Relaxed structures: SnSi5Ge6

Biaxial strain was applied to SnSi5Ge6 in the (0001) plane. Positive strain is tensile. The atoms and the rest of the lattice relaxed, so that the only stress is the imposed one.

SnSi5Ge6 (P3m1), relaxed in r2SCAN (VASP):
{"group": "P3m1", "cell": {"a": 3.974, "c": 19.755}, "sites": [["Ge", "1a", 0, 0, 0.1604], ["Ge", "1a", 0, 0, 0.5103], ["Ge", "1a", 0, 0, 0.8352], ["Ge", "1b", "1/3", "2/3", 0.3215], ["Ge", "1b", "1/3", "2/3", 0.6726], ["Ge", "1b", "1/3", "2/3", 0.9978], ["Si", "1a", 0, 0, 0.0378], ["Si", "1a", 0, 0, 0.7125], ["Si", "1b", "1/3", "2/3", 0.2005], ["Si", "1b", "1/3", "2/3", 0.5498], ["Si", "1b", "1/3", "2/3", 0.8751], ["Sn", "1a", 0, 0, 0.3765]]}

SnSi5Ge6 (P3m1), -3% biaxial strain in the (0001) plane, relaxed in PBEsol (VASP):
{"group": "P3m1", "cell": {"a": 3.843, "c": 19.991}, "sites": [["Ge", "1a", 0, 0, 0.1582], ["Ge", "1a", 0, 0, 0.5111], ["Ge", "1a", 0, 0, 0.8342], ["Ge", "1b", "1/3", "2/3", 0.3185], ["Ge", "1b", "1/3", "2/3", 0.6724], ["Ge", "1b", "1/3", "2/3", 0.9963], ["Si", "1a", 0, 0, 0.038], ["Si", "1a", 0, 0, 0.7139], ["Si", "1b", "1/3", "2/3", 0.1997], ["Si", "1b", "1/3", "2/3", 0.5521], ["Si", "1b", "1/3", "2/3", 0.8759], ["Sn", "1a", 0, 0, 0.3796]]}

SnSi5Ge6 (P3m1), -3% biaxial strain in the (0001) plane, relaxed in r2SCAN (VASP):
{"group": "P3m1", "cell": {"a": 3.855, "c": 19.973}, "sites": [["Ge", "1a", 0, 0, 0.1593], ["Ge", "1a", 0, 0, 0.51], ["Ge", "1a", 0, 0, 0.8342], ["Ge", "1b", "1/3", "2/3", 0.3198], ["Ge", "1b", "1/3", "2/3", 0.6718], ["Ge", "1b", "1/3", "2/3", 0.9969], ["Si", "1a", 0, 0, 0.0386], ["Si", "1a", 0, 0, 0.7135], ["Si", "1b", "1/3", "2/3", 0.2008], ["Si", "1b", "1/3", "2/3", 0.5511], ["Si", "1b", "1/3", "2/3", 0.876], ["Sn", "1a", 0, 0, 0.3781]]}

SnSi5Ge6 (P3m1), -1.5% biaxial strain in the (0001) plane, relaxed in PBEsol (VASP):
{"group": "P3m1", "cell": {"a": 3.903, "c": 19.825}, "sites": [["Ge", "1a", 0, 0, 0.1594], ["Ge", "1a", 0, 0, 0.5108], ["Ge", "1a", 0, 0, 0.8347], ["Ge", "1b", "1/3", "2/3", 0.32], ["Ge", "1b", "1/3", "2/3", 0.6724], ["Ge", "1b", "1/3", "2/3", 0.9972], ["Si", "1a", 0, 0, 0.038], ["Si", "1a", 0, 0, 0.7131], ["Si", "1b", "1/3", "2/3", 0.2], ["Si", "1b", "1/3", "2/3", 0.5509], ["Si", "1b", "1/3", "2/3", 0.8755], ["Sn", "1a", 0, 0, 0.378]]}

SnSi5Ge6 (P3m1), -1.5% biaxial strain in the (0001) plane, relaxed in r2SCAN (VASP):
{"group": "P3m1", "cell": {"a": 3.915, "c": 19.871}, "sites": [["Ge", "1a", 0, 0, 0.1599], ["Ge", "1a", 0, 0, 0.5103], ["Ge", "1a", 0, 0, 0.8346], ["Ge", "1b", "1/3", "2/3", 0.3205], ["Ge", "1b", "1/3", "2/3", 0.6721], ["Ge", "1b", "1/3", "2/3", 0.9974], ["Si", "1a", 0, 0, 0.0383], ["Si", "1a", 0, 0, 0.713], ["Si", "1b", "1/3", "2/3", 0.2006], ["Si", "1b", "1/3", "2/3", 0.5505], ["Si", "1b", "1/3", "2/3", 0.8756], ["Sn", "1a", 0, 0, 0.3774]]}

SnSi5Ge6 (P3m1), +1.5% biaxial strain in the (0001) plane, relaxed in PBEsol (VASP):
{"group": "P3m1", "cell": {"a": 4.022, "c": 19.589}, "sites": [["Ge", "1a", 0, 0, 0.1607], ["Ge", "1a", 0, 0, 0.511], ["Ge", "1a", 0, 0, 0.8356], ["Ge", "1b", "1/3", "2/3", 0.3219], ["Ge", "1b", "1/3", "2/3", 0.6731], ["Ge", "1b", "1/3", "2/3", 0.9982], ["Si", "1a", 0, 0, 0.0372], ["Si", "1a", 0, 0, 0.7121], ["Si", "1b", "1/3", "2/3", 0.1997], ["Si", "1b", "1/3", "2/3", 0.5495], ["Si", "1b", "1/3", "2/3", 0.8747], ["Sn", "1a", 0, 0, 0.3762]]}

SnSi5Ge6 (P3m1), +1.5% biaxial strain in the (0001) plane, relaxed in r2SCAN (VASP):
{"group": "P3m1", "cell": {"a": 4.034, "c": 19.674}, "sites": [["Ge", "1a", 0, 0, 0.1609], ["Ge", "1a", 0, 0, 0.5104], ["Ge", "1a", 0, 0, 0.8355], ["Ge", "1b", "1/3", "2/3", 0.3223], ["Ge", "1b", "1/3", "2/3", 0.6728], ["Ge", "1b", "1/3", "2/3", 0.9981], ["Si", "1a", 0, 0, 0.0376], ["Si", "1a", 0, 0, 0.7122], ["Si", "1b", "1/3", "2/3", 0.2004], ["Si", "1b", "1/3", "2/3", 0.5494], ["Si", "1b", "1/3", "2/3", 0.8748], ["Sn", "1a", 0, 0, 0.3757]]}

SnSi5Ge6 (P3m1), +3% biaxial strain in the (0001) plane, relaxed in PBEsol (VASP):
{"group": "P3m1", "cell": {"a": 4.081, "c": 19.512}, "sites": [["Ge", "1a", 0, 0, 0.1613], ["Ge", "1a", 0, 0, 0.5111], ["Ge", "1a", 0, 0, 0.8359], ["Ge", "1b", "1/3", "2/3", 0.3226], ["Ge", "1b", "1/3", "2/3", 0.6733], ["Ge", "1b", "1/3", "2/3", 0.9987], ["Si", "1a", 0, 0, 0.037], ["Si", "1a", 0, 0, 0.7116], ["Si", "1b", "1/3", "2/3", 0.1997], ["Si", "1b", "1/3", "2/3", 0.5489], ["Si", "1b", "1/3", "2/3", 0.8744], ["Sn", "1a", 0, 0, 0.3755]]}

SnSi5Ge6 (P3m1), +3% biaxial strain in the (0001) plane, relaxed in r2SCAN (VASP):
{"group": "P3m1", "cell": {"a": 4.094, "c": 19.598}, "sites": [["Ge", "1a", 0, 0, 0.1613], ["Ge", "1a", 0, 0, 0.5108], ["Ge", "1a", 0, 0, 0.8357], ["Ge", "1b", "1/3", "2/3", 0.3228], ["Ge", "1b", "1/3", "2/3", 0.6731], ["Ge", "1b", "1/3", "2/3", 0.9986], ["Si", "1a", 0, 0, 0.0373], ["Si", "1a", 0, 0, 0.7117], ["Si", "1b", "1/3", "2/3", 0.2001], ["Si", "1b", "1/3", "2/3", 0.5489], ["Si", "1b", "1/3", "2/3", 0.8745], ["Sn", "1a", 0, 0, 0.3752]]}

SnSi5Ge6 (P3m1), +3% biaxial strain in the (0001) plane, other dimensions held, relaxed in PBEsol (VASP):
{"group": "P3m1", "cell": {"a": 4.081, "c": 19.692}, "sites": [["Ge", "1a", 0, 0, 0.161], ["Ge", "1a", 0, 0, 0.5109], ["Ge", "1a", 0, 0, 0.8357], ["Ge", "1b", "1/3", "2/3", 0.3224], ["Ge", "1b", "1/3", "2/3", 0.6732], ["Ge", "1b", "1/3", "2/3", 0.9984], ["Si", "1a", 0, 0, 0.0372], ["Si", "1a", 0, 0, 0.7119], ["Si", "1b", "1/3", "2/3", 0.1998], ["Si", "1b", "1/3", "2/3", 0.5492], ["Si", "1b", "1/3", "2/3", 0.8746], ["Sn", "1a", 0, 0, 0.3756]]}

SnSi5Ge6 (P3m1), +3% biaxial strain in the (0001) plane, other dimensions held, relaxed in r2SCAN (VASP):
{"group": "P3m1", "cell": {"a": 4.094, "c": 19.757}, "sites": [["Ge", "1a", 0, 0, 0.1611], ["Ge", "1a", 0, 0, 0.5106], ["Ge", "1a", 0, 0, 0.8356], ["Ge", "1b", "1/3", "2/3", 0.3226], ["Ge", "1b", "1/3", "2/3", 0.6729], ["Ge", "1b", "1/3", "2/3", 0.9984], ["Si", "1a", 0, 0, 0.0375], ["Si", "1a", 0, 0, 0.7119], ["Si", "1b", "1/3", "2/3", 0.2003], ["Si", "1b", "1/3", "2/3", 0.5491], ["Si", "1b", "1/3", "2/3", 0.8747], ["Sn", "1a", 0, 0, 0.3753]]}
